Relaxed structures: Sr5Al6

One point defect at a time was put into Sr5Al6: Sr vacancy (5-fold site); Sr vacancy (14-fold site); Sr vacancy (16-fold site). The perfect cell has 33 atoms. Its lattice was held, and the atoms relaxed.

A neutral Sr vacancy (5-fold site) in Sr5Al6 (P-6m2), 33-atom cell, relaxed in r2SCAN:
{"group": "P-62m", "cell": {"a": 10.101, "c": 10.812}, "sites": [["Al", "2e", 0, 0, 0.312], ["Al", "3f", 0, 0.3274, 0], ["Al", "3g", 0, 0.8237, 0.5], ["Al", "4h", "1/3", "2/3", 0.3066], ["Al", "6k", 0.1618, 0.6679, 0.5], ["Sr", "2c", "1/3", "2/3", 0], ["Sr", "6i", 0, 0.3396, 0.328], ["Sr", "6i", 0, 0.6834, 0.1857]]}

A neutral Sr vacancy (5-fold site) in Sr5Al6 (P-6m2), 33-atom cell, relaxed in PBEsol:
{"group": "P-62m", "cell": {"a": 9.99, "c": 10.676}, "sites": [["Al", "2e", 0, 0, 0.3027], ["Al", "3f", 0, 0.327, 0], ["Al", "3g", 0, 0.8271, 0.5], ["Al", "4h", "1/3", "2/3", 0.3031], ["Al", "6k", 0.1612, 0.6681, 0.5], ["Sr", "2c", "1/3", "2/3", 0], ["Sr", "6i", 0, 0.3386, 0.3281], ["Sr", "6i", 0, 0.6801, 0.187]]}

A neutral Sr vacancy (14-fold site) in Sr5Al6 (P-6m2), 33-atom cell, relaxed in r2SCAN:
{"group": "P31m", "cell": {"a": 10.101, "c": 10.812}, "sites": [["Al", "1a", 0, 0, 0.9744], ["Al", "2b", "1/3", "2/3", 0.9901], ["Al", "3c", 0, 0.4895, 0.5013], ["Al", "3c", 0, 0.6596, 0.3136], ["Al", "3c", 0, 0.6662, 0.6923], ["Al", "6d", 0.1639, 0.3376, 0.5013], ["Sr", "1a", 0, 0, 0.642], ["Sr", "2b", "1/3", "2/3", 0.3165], ["Sr", "2b", "1/3", "2/3", 0.6743], ["Sr", "3c", 0, 0.2778, 0.2102], ["Sr", "3c", 0, 0.3239, 0.8089], ["Sr", "3c", 0, 0.6526, 0.0027]]}

A neutral Sr vacancy (14-fold site) in Sr5Al6 (P-6m2), 33-atom cell, relaxed in PBEsol:
{"group": "P31m", "cell": {"a": 9.99, "c": 10.676}, "sites": [["Al", "1a", 0, 0, 0.9722], ["Al", "2b", "1/3", "2/3", 0.9916], ["Al", "3c", 0, 0.4898, 0.5016], ["Al", "3c", 0, 0.6582, 0.3089], ["Al", "3c", 0, 0.6666, 0.6967], ["Al", "6d", 0.1643, 0.3371, 0.501], ["Sr", "1a", 0, 0, 0.6438], ["Sr", "2b", "1/3", "2/3", 0.3176], ["Sr", "2b", "1/3", "2/3", 0.6747], ["Sr", "3c", 0, 0.281, 0.2091], ["Sr", "3c", 0, 0.3252, 0.8088], ["Sr", "3c", 0, 0.6535, 0.0025]]}

A neutral Sr vacancy (16-fold site) in Sr5Al6 (P-6m2), 33-atom cell, relaxed in r2SCAN:
{"group": "P31m", "cell": {"a": 10.101, "c": 10.812}, "sites": [["Al", "3c", 0, 0.162, 0.5021], ["Al", "3c", 0, 0.3368, 0.6961], ["Al", "3c", 0, 0.3469, 0.3154], ["Al", "3c", 0, 0.6392, 0.9841], ["Al", "6d", 0.1733, 0.5093, 0.5039], ["Sr", "1a", 0, 0, 0.7953], ["Sr", "2b", "1/3", "2/3", 0.1968], ["Sr", "2b", "1/3", "2/3", 0.8153], ["Sr", "3c", 0, 0.3067, 0.0099], ["Sr", "3c", 0, 0.667, 0.6688], ["Sr", "3c", 0, 0.6933, 0.3112]]}

A neutral Sr vacancy (16-fold site) in Sr5Al6 (P-6m2), 33-atom cell, relaxed in PBEsol:
{"group": "P31m", "cell": {"a": 9.99, "c": 10.676}, "sites": [["Al", "3c", 0, 0.1626, 0.5017], ["Al", "3c", 0, 0.3368, 0.7014], ["Al", "3c", 0, 0.3475, 0.311], ["Al", "3c", 0, 0.6332, 0.9844], ["Al", "6d", 0.1727, 0.5087, 0.504], ["Sr", "1a", 0, 0, 0.7906], ["Sr", "2b", "1/3", "2/3", 0.1948], ["Sr", "2b", "1/3", "2/3", 0.8153], ["Sr", "3c", 0, 0.3003, 0.0104], ["Sr", "3c", 0, 0.6667, 0.6691], ["Sr", "3c", 0, 0.6914, 0.3123]]}
